Computed properties of Y4PtTe3 (Cmmm)

Y4PtTe3 was derived from Y4IrTe3 (Cmmm) by rearranging the Te and Ir atoms into a pattern of space group P2/m, then replacing Ir by Pt.

The geometry is from r2SCAN (VASP, 450 eV cutoff) under symmetry constraints. Values from PBEsol (VASP) and the machine-learned potential SevenNet-l3i5 follow a separate relaxation.

Computing times, on virtual CPUs of a shared Intel Xeon server
Method | k-points | One run
r2SCAN (VASP) | 6×6×9 | not given
r2SCAN (GPAW) | 6×6×9 | 8.8 min on 8 CPUs
PBEsol (VASP) | 6×6×9 | not given
r2SCAN+rVV10 (VASP) | 6×6×9 | not given
OFR2 (VASP) | 6×6×9 | not given
SevenNet-l3i5 | n/a | under 1 s on 1 CPU
One run is the wall time to compute the 8-atom cell from scratch, at fixed geometry with those k-points, plus any analysis of its bands, orbitals and charges, which differs between methods.

The density of states is a broadened average over interpolated bands, and can be 20% or more from the value at the Fermi level itself.

Property | r2SCAN | PBEsol | SevenNet-l3i5
Formation energy (eV/atom) | −1.531 | −1.329 | −1.344
Volume per atom (Å³) | 28.73 | 27.39 | 29.41
Bulk modulus (GPa) | n/a | n/a | 52
Density of states at E_F (states/eV per atom) | 0.57 | 0.59 | n/a

It has no band gap in r2SCAN.

At 0 K, SevenNet-l3i5 finds no imaginary vibration in a supercell of 16 atoms.

The crystal is orthorhombic (Cmmm). Its primitive cell in extended XYZ format, in Å:
8
Lattice="4.428 -6.1637 0 4.428 6.1637 0 0 0 4.2103" pbc="T T T"
Y 2.214 -0.196 0
Y 6.642 0.196 0
Y 4.089 -3.082 2.105
Y 4.767 3.082 2.105
Te 0 0 2.105
Te 2.214 3.082 0
Te 4.428 0 2.105
Pt 2.214 -3.082 0